Relaxed structures: IrCoNi2Al4

Films of IrCoNi2Al4 with (100) faces were cut to different thicknesses. Each has the bulk's composition, and bare surfaces. The in-plane lattice was held at the bulk's, and all atoms relaxed.

The (100) surface of IrCoNi2Al4 (I4mm), 4.0 Å film, relaxed in r2SCAN:
16
Lattice="12.1365 0 0 0 4.0025 0 0 0 15.0062" pbc="T T F"
Al 10.673 0 6.429
Al 1.519 0 6.486
Al 4.559 0 6.504
Al 7.531 0 6.452
Ir 9.117 2.001 6.481
Co 0.012 2.001 6.574
Ni 3.013 2.001 6.587
Ni 6.055 2.001 6.591
Co 6.08 0 8.432
Ni 9.081 0 8.419
Ni 12.123 0 8.416
Ir 3.048 0 8.525
Al 7.587 2.001 8.52
Al 10.627 2.001 8.503
Al 1.462 2.001 8.554
Al 4.605 2.001 8.577

The (100) surface of IrCoNi2Al4 (I4mm), 4.0 Å film, relaxed in PBEsol:
16
Lattice="12.0518 0 0 0 4.0124 0 0 0 15.0062" pbc="T T F"
Al 7.489 0 6.412
Al 10.603 0 6.395
Al 1.5 0 6.454
Al 4.52 0 6.461
Ir 9.055 2.006 6.512
Co 0.006 2.006 6.621
Ni 2.992 2.006 6.603
Ni 6.017 2.006 6.599
Co 6.032 0 8.385
Ni 9.018 0 8.403
Ni 12.043 0 8.407
Ir 3.029 0 8.494
Al 10.546 2.006 8.546
Al 1.463 2.006 8.594
Al 4.577 2.006 8.611
Al 7.526 2.006 8.552

The (100) surface of IrCoNi2Al4 (I4mm), 6.0 Å film, relaxed in r2SCAN:
24
Lattice="12.1365 0 0 0 4.0025 0 0 0 17.0124" pbc="T T F"
Al 1.46 0 6.4
Al 4.595 0 6.444
Al 7.552 0 6.404
Al 10.675 0 6.371
Ir 9.124 2.001 6.549
Ni 2.993 2.001 6.605
Ni 6.09 2.001 6.63
Co 12.126 2.001 6.617
Ir 3.036 0 8.506
Co 6.078 0 8.506
Ni 9.088 0 8.506
Ni 12.131 0 8.506
Al 1.45 2.001 8.506
Al 4.604 2.001 8.506
Al 7.574 2.001 8.506
Al 10.649 2.001 8.506
Ni 2.993 2.001 10.407
Ni 6.09 2.001 10.383
Co 12.126 2.001 10.395
Ir 9.124 2.001 10.463
Al 1.46 0 10.612
Al 4.595 0 10.569
Al 7.552 0 10.608
Al 10.675 0 10.642

The (100) surface of IrCoNi2Al4 (I4mm), 6.0 Å film, relaxed in PBEsol:
24
Lattice="12.0518 0 0 0 4.0124 0 0 0 17.0124" pbc="T T F"
Al 1.45 0 6.391
Al 4.558 0 6.438
Al 7.505 0 6.396
Al 10.6 0 6.354
Ir 9.058 2.006 6.547
Ni 2.978 2.006 6.613
Ni 6.049 2.006 6.623
Co 12.038 2.006 6.616
Ir 3.01 0 8.506
Co 6.039 0 8.506
Ni 9.031 0 8.506
Ni 12.044 0 8.506
Al 1.436 2.006 8.506
Al 4.575 2.006 8.506
Al 7.523 2.006 8.506
Al 10.572 2.006 8.506
Ni 2.978 2.006 10.4
Ni 6.049 2.006 10.39
Co 12.038 2.006 10.397
Ir 9.058 2.006 10.465
Al 1.45 0 10.621
Al 4.558 0 10.574
Al 7.505 0 10.616
Al 10.6 0 10.658

The (100) surface of IrCoNi2Al4 (I4mm), 8.0 Å film, relaxed in r2SCAN:
32
Lattice="12.1365 0 0 0 4.0025 0 0 0 19.0186" pbc="T T F"
Al 1.477 0 6.387
Al 4.567 0 6.426
Al 7.54 0 6.403
Al 10.708 0 6.361
Co 0.007 2.001 6.625
Ni 2.977 2.001 6.625
Ni 6.068 2.001 6.605
Ir 9.141 2.001 6.55
Ni 0.029 0 8.544
Co 6.05 0 8.526
Ni 9.072 0 8.519
Al 1.456 2.001 8.515
Al 4.606 2.001 8.486
Al 7.539 2.001 8.464
Al 10.675 2.001 8.493
Ir 3.044 0 8.551
Al 4.607 0 10.526
Al 7.524 0 10.504
Al 10.674 0 10.532
Ni 3.003 2.001 10.5
Ni 6.097 2.001 10.475
Ir 9.112 2.001 10.468
Co 12.118 2.001 10.493
Al 1.471 0 10.555
Ni 0 0 12.414
Co 6.075 0 12.393
Ni 9.045 0 12.394
Ir 3.073 0 12.468
Al 1.471 2.001 12.616
Al 7.545 2.001 12.632
Al 10.635 2.001 12.592
Al 4.64 2.001 12.657

The (100) surface of IrCoNi2Al4 (I4mm), 8.0 Å film, relaxed in PBEsol:
32
Lattice="12.0518 0 0 0 4.0124 0 0 0 19.0186" pbc="T T F"
Al 10.627 0 6.343
Al 1.463 0 6.377
Al 4.537 0 6.414
Al 7.495 0 6.392
Ni 2.967 2.006 6.625
Ni 6.03 2.006 6.596
Ir 9.072 2.006 6.553
Co 12.05 2.006 6.622
Ni 0.026 0 8.537
Ir 3.021 0 8.541
Co 6.01 0 8.521
Ni 9.011 0 8.526
Al 1.444 2.006 8.512
Al 4.577 2.006 8.489
Al 7.486 2.006 8.47
Al 10.599 2.006 8.497
Al 1.46 0 10.548
Al 4.573 0 10.522
Al 7.47 0 10.506
Al 10.603 0 10.53
Ni 2.985 2.006 10.492
Ni 6.052 2.006 10.482
Ir 9.046 2.006 10.478
Co 12.035 2.006 10.498
Ni 0.004 0 12.422
Co 6.024 0 12.396
Ni 8.993 0 12.393
Ir 3.046 0 12.465
Al 1.469 2.006 12.627
Al 7.488 2.006 12.642
Al 10.563 2.006 12.604
Al 4.601 2.006 12.676

The (100) surface of IrCoNi2Al4 (I4mm), 10.0 Å film, relaxed in r2SCAN:
40
Lattice="12.1365 0 0 0 4.0025 0 0 0 21.0248" pbc="T T F"
Al 1.478 0 6.391
Al 4.579 0 6.437
Al 7.54 0 6.413
Al 10.697 0 6.356
Co 0 2.001 6.609
Ni 2.993 2.001 6.633
Ni 6.072 2.001 6.619
Ir 9.132 2.001 6.553
Ni 0.016 0 8.526
Ni 9.072 0 8.541
Al 1.445 2.001 8.501
Al 4.612 2.001 8.5
Al 7.55 2.001 8.478
Al 10.67 2.001 8.482
Ir 3.045 0 8.562
Co 6.062 0 8.551
Al 1.427 0 10.512
Al 4.625 0 10.512
Al 7.544 0 10.512
Al 10.682 0 10.512
Ni 2.968 2.001 10.512
Ni 6.13 2.001 10.512
Ir 9.132 2.001 10.512
Co 12.091 2.001 10.512
Ni 0.016 0 12.499
Ir 3.045 0 12.463
Co 6.062 0 12.473
Ni 9.072 0 12.484
Al 1.445 2.001 12.524
Al 4.612 2.001 12.525
Al 7.55 2.001 12.547
Al 10.67 2.001 12.543
Co 0 2.001 14.415
Ni 2.993 2.001 14.392
Ni 6.072 2.001 14.406
Ir 9.132 2.001 14.472
Al 1.478 0 14.634
Al 4.579 0 14.588
Al 7.54 0 14.612
Al 10.697 0 14.669

The (100) surface of IrCoNi2Al4 (I4mm), 10.0 Å film, relaxed in PBEsol:
40
Lattice="12.0518 0 0 0 4.0124 0 0 0 21.0248" pbc="T T F"
Al 10.617 0 6.332
Al 1.468 0 6.381
Al 4.543 0 6.426
Al 7.495 0 6.398
Ir 9.066 2.006 6.55
Ni 2.981 2.006 6.64
Ni 6.029 2.006 6.609
Co 12.048 2.006 6.608
Ni 0.012 0 8.516
Co 6.022 0 8.54
Ni 9.013 0 8.54
Al 1.433 2.006 8.503
Al 4.583 2.006 8.505
Al 7.498 2.006 8.476
Al 10.593 2.006 8.481
Ir 3.022 0 8.56
Al 1.413 0 10.512
Al 4.598 0 10.512
Al 7.491 0 10.512
Al 10.606 0 10.512
Ni 2.951 2.006 10.512
Ni 6.091 2.006 10.512
Ir 9.063 2.006 10.512
Co 12.005 2.006 10.512
Ni 0.012 0 12.509
Ir 3.022 0 12.465
Co 6.022 0 12.485
Ni 9.013 0 12.485
Al 1.433 2.006 12.521
Al 4.583 2.006 12.52
Al 7.498 2.006 12.549
Al 10.593 2.006 12.544
Ni 2.981 2.006 14.384
Ni 6.029 2.006 14.415
Co 12.048 2.006 14.417
Ir 9.066 2.006 14.475
Al 1.468 0 14.644
Al 4.543 0 14.599
Al 7.495 0 14.627
Al 10.617 0 14.693
